Crystal record: Ni2Zn3Ge (Fd-3m)

The starting structure is Materials Project mp-16227.

VASP relaxed the atoms and the lattice in PBE, with PBE PAW potentials (Ni_pv, Zn, Ge_d), a 520 eV cutoff, Gaussian smearing of 0.1 eV and 4×4×4 k-points along the computed cell's own vectors. The spins are collinear and spin–orbit coupling is left out, so no moment has an orbital part. An atom's moment is the part within a sphere round it, so the atoms' moments needn't add up to the cell's.

Computing times, on virtual CPUs of a shared Intel Xeon server
Method | k-points | Work | Runs | Total CPU time
PBE (VASP) | 4×4×4 | 1 cell of 24 atoms, relaxed | 4 | 2.4 h
A total includes any relaxation, mostly from another method's geometry, and further runs for band edges, spin states, other properties or references, whose cells and meshes can differ.

The PBE formation energy is against the pure elements, each relaxed by the same method, and has no fitted corrections. In a test on known compounds, such values lay typically 0.05 eV per atom from measured enthalpies, and over 0.18 in one case of ten. It doesn't show whether the crystal is stable against other compounds.

The crystal is cubic (Fd-3m). Its 24-atom cell in JSON:
{"lattice_angstrom": [[0.0, 5.4468, 5.4468], [5.4468, 0.0, 5.4468], [5.4468, 5.4468, 0.0]], "species": ["Ni", "Ni", "Ni", "Ni", "Ni", "Ni", "Ni", "Ni", "Zn", "Zn", "Zn", "Zn", "Zn", "Zn", "Zn", "Zn", "Zn", "Zn", "Zn", "Zn", "Ge", "Ge", "Ge", "Ge"], "fractional": [[0.8384, 0.8384, 0.8384], [0.7651, 0.4116, 0.4116], [0.4116, 0.7651, 0.4116], [0.4116, 0.4116, 0.7651], [0.8384, 0.4849, 0.8384], [0.8384, 0.8384, 0.4849], [0.4849, 0.8384, 0.8384], [0.4116, 0.4116, 0.4116], [0.1832, 0.8168, 0.1832], [0.4332, 0.0668, 0.0668], [0.0668, 0.4332, 0.4332], [0.4332, 0.0668, 0.4332], [0.0668, 0.0668, 0.4332], [0.4332, 0.4332, 0.0668], [0.1832, 0.1832, 0.8168], [0.8168, 0.1832, 0.1832], [0.1832, 0.8168, 0.8168], [0.8168, 0.8168, 0.1832], [0.0668, 0.4332, 0.0668], [0.8168, 0.1832, 0.8168], [0.625, 0.625, 0.625], [0.125, 0.625, 0.625], [0.625, 0.125, 0.625], [0.625, 0.625, 0.125]]}

Spin moments in μB, in the same order of atoms:
PBE: 0.00 0.00 0.00 0.00 0.00 0.00 0.00 0.00 0.00 0.00 0.00 0.00 0.00 0.00 0.00 0.00 0.00 0.00 0.00 0.00 0.00 0.00 0.00 0.00

Property | Method and value
Net spin moment of the 24-atom cell | PBE gives 0.00 μB
Formation energy | PBE gives −0.225 eV/atom
Volume | PBE gives 13.47 Å³ per atom

In PBE the state given has no atom with a moment of 0.1 μB or more, and no gap or one of under 0.1 eV. Its spins started with sizes of 1.5 μB on Ni. The crystal was first relaxed from a start with parallel spins, and two other patterns of signs were then tried at that geometry. Both ended with much the same moments as the first. An order that wasn't tried may lie lower. The relaxation kept the symmetry of the atoms and their starting spins. Any distortions of under 0.02 Å were then averaged out.